Relaxed structures: CsKWO2F4

Biaxial strain was applied to CsKWO2F4 in the (001) plane. Positive strain is tensile. Indices refer to the conventional cell of the ordered crystal (Cm). The atoms and the rest of the lattice relaxed, so that the only stress is the imposed one.

CsKWO2F4 (Cm), relaxed in rev-vdW-DF2 (CP2K):
{"group": "Cm", "cell": {"a": 10.868, "b": 5.918, "c": 4.935, "beta": 90.79}, "sites": [["Cs", "2a", 0.3238, 0, 0.3075], ["F", "4b", 0.0653, 0.224, 0.2481], ["F", "4b", 0.4453, 0.2498, 0.7752], ["K", "2a", 0.1668, 0.5, 0.7123], ["O", "2a", 0.1395, 0, 0.8006], ["O", "2a", 0.347, 0.5, 0.1325], ["W", "2a", 0.0017, 0, 0.0003]]}

CsKWO2F4 (Cm), -1.5% biaxial strain in the (001) plane, relaxed in r2SCAN (our DFT code):
{"group": "Cm", "cell": {"a": 10.761, "b": 5.875, "c": 5.021, "beta": 91.06}, "sites": [["Cs", "2a", 0.325, 0, 0.3152], ["F", "4b", 0.0645, 0.2184, 0.254], ["F", "4b", 0.4511, 0.237, 0.7899], ["K", "2a", 0.1627, 0.5, 0.7014], ["O", "2a", 0.1366, 0, 0.7945], ["O", "2a", 0.342, 0.5, 0.0997], ["W", "2a", 0.0024, 0, 0.0014]]}

CsKWO2F4 (Cm), -1.5% biaxial strain in the (001) plane, relaxed in PBEsol (our DFT code):
{"group": "Cm", "cell": {"a": 10.822, "b": 5.807, "c": 5.073, "beta": 91.84}, "sites": [["Cs", "2a", 0.3234, 0, 0.3131], ["F", "4b", 0.0641, 0.2224, 0.2497], ["F", "4b", 0.4506, 0.2391, 0.7829], ["K", "2a", 0.1621, 0.5, 0.7212], ["O", "2a", 0.1387, 0, 0.8023], ["O", "2a", 0.3436, 0.5, 0.0989], ["W", "2a", 0.0028, 0, 0.9992]]}

CsKWO2F4 (Cm), -1.5% biaxial strain in the (001) plane, relaxed in rev-vdW-DF2 (CP2K):
{"group": "Cm", "cell": {"a": 10.696, "b": 5.832, "c": 4.987, "beta": 90.67}, "sites": [["Cs", "2a", 0.3229, 0, 0.3123], ["F", "4b", 0.0646, 0.2267, 0.248], ["F", "4b", 0.4448, 0.2494, 0.7734], ["K", "2a", 0.1694, 0.5, 0.7067], ["O", "2a", 0.143, 0, 0.8064], ["O", "2a", 0.3443, 0.5, 0.1314], ["W", "2a", 0.0016, 0, 0.0005]]}

CsKWO2F4 (Cm), +1.5% biaxial strain in the (001) plane, relaxed in r2SCAN (our DFT code):
{"group": "Cm", "cell": {"a": 11.086, "b": 6.054, "c": 4.945, "beta": 91.92}, "sites": [["Cs", "2a", 0.3266, 0, 0.3066], ["F", "4b", 0.0631, 0.2097, 0.2627], ["F", "4b", 0.4564, 0.2342, 0.796], ["K", "2a", 0.1556, 0.5, 0.7051], ["O", "2a", 0.131, 0, 0.7914], ["O", "2a", 0.3449, 0.5, 0.0781], ["W", "2a", 0.0027, 0, 0.0014]]}

CsKWO2F4 (Cm), +1.5% biaxial strain in the (001) plane, relaxed in PBEsol (our DFT code):
{"group": "Cm", "cell": {"a": 11.15, "b": 5.983, "c": 4.993, "beta": 93.24}, "sites": [["Cs", "2a", 0.326, 0, 0.3008], ["F", "4b", 0.0633, 0.213, 0.2606], ["F", "4b", 0.4553, 0.236, 0.7889], ["K", "2a", 0.155, 0.5, 0.7237], ["O", "2a", 0.1325, 0, 0.8006], ["O", "2a", 0.3463, 0.5, 0.0763], ["W", "2a", 0.003, 0, 0.9997]]}

CsKWO2F4 (Cm), +1.5% biaxial strain in the (001) plane, relaxed in rev-vdW-DF2 (CP2K):
{"group": "Cm", "cell": {"a": 11.021, "b": 6.01, "c": 4.889, "beta": 90.92}, "sites": [["Cs", "2a", 0.3242, 0, 0.3046], ["F", "4b", 0.065, 0.2211, 0.249], ["F", "4b", 0.4465, 0.2518, 0.7735], ["K", "2a", 0.1642, 0.5, 0.7197], ["O", "2a", 0.138, 0, 0.7996], ["O", "2a", 0.3489, 0.5, 0.1312], ["W", "2a", 0.0018, 0, 0.9997]]}

CsKWO2F4 (Cm), +3% biaxial strain in the (001) plane, relaxed in r2SCAN (our DFT code) (doubtful: two programs disagree under PBEsol):
{"group": "Cm", "cell": {"a": 11.245, "b": 6.144, "c": 4.923, "beta": 92.39}, "sites": [["Cs", "2a", 0.3278, 0, 0.3023], ["F", "4b", 0.0622, 0.2055, 0.2665], ["F", "4b", 0.459, 0.2327, 0.7999], ["K", "2a", 0.1525, 0.5, 0.7084], ["O", "2a", 0.1281, 0, 0.7903], ["O", "2a", 0.3463, 0.5, 0.0651], ["W", "2a", 0.0028, 0, 0.0012]]}

CsKWO2F4 (Cm), +3% biaxial strain in the (001) plane, relaxed in PBEsol (our DFT code) (doubtful: two programs disagree under PBEsol):
{"group": "Cm", "cell": {"a": 11.327, "b": 6.072, "c": 5.04, "beta": 96.43}, "sites": [["Cs", "2a", 0.3322, 0, 0.2767], ["F", "4b", 0.0644, 0.2078, 0.271], ["F", "4b", 0.4568, 0.2324, 0.7983], ["K", "2a", 0.1483, 0.5, 0.7172], ["O", "2a", 0.1267, 0, 0.8117], ["O", "2a", 0.3474, 0.5, 0.0519], ["W", "2a", 0.003, 0, 0.0038]]}

CsKWO2F4 (Cm), +3% biaxial strain in the (001) plane, relaxed in rev-vdW-DF2 (CP2K):
{"group": "Cm", "cell": {"a": 11.178, "b": 6.099, "c": 4.878, "beta": 91.36}, "sites": [["Cs", "2a", 0.3248, 0, 0.3046], ["F", "4b", 0.0647, 0.2153, 0.2521], ["F", "4b", 0.4509, 0.2466, 0.7787], ["K", "2a", 0.1585, 0.5, 0.7283], ["O", "2a", 0.1344, 0, 0.7946], ["O", "2a", 0.349, 0.5, 0.1126], ["W", "2a", 0.0022, 0, 0.9982]]}

CsKWO2F4 (Cm), +3% biaxial strain in the (001) plane, other dimensions held, relaxed in r2SCAN (our DFT code):
{"group": "Cm", "cell": {"a": 11.256, "b": 6.144, "c": 4.974, "beta": 91.49}, "sites": [["Cs", "2a", 0.3273, 0, 0.3044], ["F", "4b", 0.0609, 0.2049, 0.2628], ["F", "4b", 0.46, 0.2322, 0.8022], ["K", "2a", 0.1534, 0.5, 0.7127], ["O", "2a", 0.1285, 0, 0.7886], ["O", "2a", 0.3461, 0.5, 0.0642], ["W", "2a", 0.0028, 0, 0.0001]]}

CsKWO2F4 (Cm), +3% biaxial strain in the (001) plane, other dimensions held, relaxed in PBEsol (our DFT code):
{"group": "Cm", "cell": {"a": 11.321, "b": 6.072, "c": 5.029, "beta": 92.57}, "sites": [["Cs", "2a", 0.3269, 0, 0.2951], ["F", "4b", 0.0611, 0.2082, 0.2596], ["F", "4b", 0.4589, 0.2338, 0.796], ["K", "2a", 0.1527, 0.5, 0.7337], ["O", "2a", 0.1299, 0, 0.7971], ["O", "2a", 0.3473, 0.5, 0.064], ["W", "2a", 0.0031, 0, 0.9989]]}

CsKWO2F4 (Cm), +3% biaxial strain in the (001) plane, other dimensions held, relaxed in rev-vdW-DF2 (CP2K):
{"group": "Cm", "cell": {"a": 11.19, "b": 6.099, "c": 4.935, "beta": 90.82}, "sites": [["Cs", "2a", 0.3249, 0, 0.3053], ["F", "4b", 0.0639, 0.2141, 0.2495], ["F", "4b", 0.4516, 0.2458, 0.7816], ["K", "2a", 0.1589, 0.5, 0.7324], ["O", "2a", 0.1342, 0, 0.7932], ["O", "2a", 0.3487, 0.5, 0.1095], ["W", "2a", 0.0022, 0, 0.9976]]}
